Crystal record: Ni7Ag2 (P-62m)

Ni7Ag2 was derived from Ni7Cu2 (P-62m) by replacing Cu by Ag.

How was it computed?
The geometry is from PBEsol (420 eV cutoff) under symmetry constraints. Values from the machine-learned potential MACE-MPA-0 and r2SCAN follow a separate relaxation.

Computing times, on virtual CPUs of a shared AMD EPYC server
Method | k-points | One run
PBEsol | 5×5×12 | 81 s on 1 CPU
r2SCAN | 5×5×12 | 79 s on 1 CPU
HSE06 | 5×5×11 | 2.2 min on 12 CPUs
MACE-MPA-0 | n/a | 1.4 s on 1 CPU
PBEsol+DMFT (w2dynamics) | 20×8×8 | not given
One run is the wall time to compute the 9-atom cell from scratch, at fixed geometry with those k-points, plus any analysis of its bands, orbitals and charges, which differs between methods. DMFT's k-points and times are for primitive cells, which can have fewer atoms, and one run covers its bands and all the iterations of its loop.

A machine-learned potential finds that this structure, once disturbed, distorts and gains at least 70 meV per atom. The density of states is a broadened average over interpolated bands, and can be 20% or more from the value at the Fermi level itself. Bulk Ni7Ag2 was computed with parallel spins. At its relaxed geometry under PBEsol, one antiparallel start ends within 15 meV per magnetic atom, so the true order is left open.

What does the calculation predict?
Property | PBEsol | MACE-MPA-0 | r2SCAN
Formation energy (eV/atom) | 0.265 | 0.256 | 0.283
Spin moment per atom (μB) | 0.45 | n/a | 0.55
Volume per atom (Å³) | 12.03 | 12.72 | 12.33
Bulk modulus (GPa) | 176 | 132 | n/a
Density of states at E_F (states/eV per atom) | 1.76 | n/a | 0.98
Shear modulus (GPa) | 20 | 16 | n/a
Highest phonon at Γ (cm⁻¹) | 292 | 271 | 283

It has no band gap in PBEsol, and the states at the Fermi level are mainly Ni d. Dynamical mean-field theory (PBEsol+DMFT in w2dynamics; U = 8.5 eV and J = 0.93 eV on Ni d) describes the paramagnet at 600 K. Such results depend on U and J. The paramagnet is a Fermi liquid. It has a mass enhancement of 2.6 and no large unscreened d moment.

What is known of its stability?
At 0 K, PBEsol finds no imaginary vibration at the zone centre, though r2SCAN finds it unstable against strain. In PBEsol it is unstable against its elements.

Where are the atoms?
The crystal is hexagonal (P-62m). Its primitive cell in fractional coordinates:
a, b, c = 7.032, 7.032, 2.529 Å; α, β, γ = 90°, 90°, 120°
Ni 0 0 0
Ni 0.3388 0 0
Ni 0.6612 0.6612 0
Ni 0 0.3388 0
Ni 0.7133 0 0.5
Ni 0.2867 0.2867 0.5
Ni 0 0.7133 0.5
Ag 0.3333 0.6667 0.5
Ag 0.6667 0.3333 0.5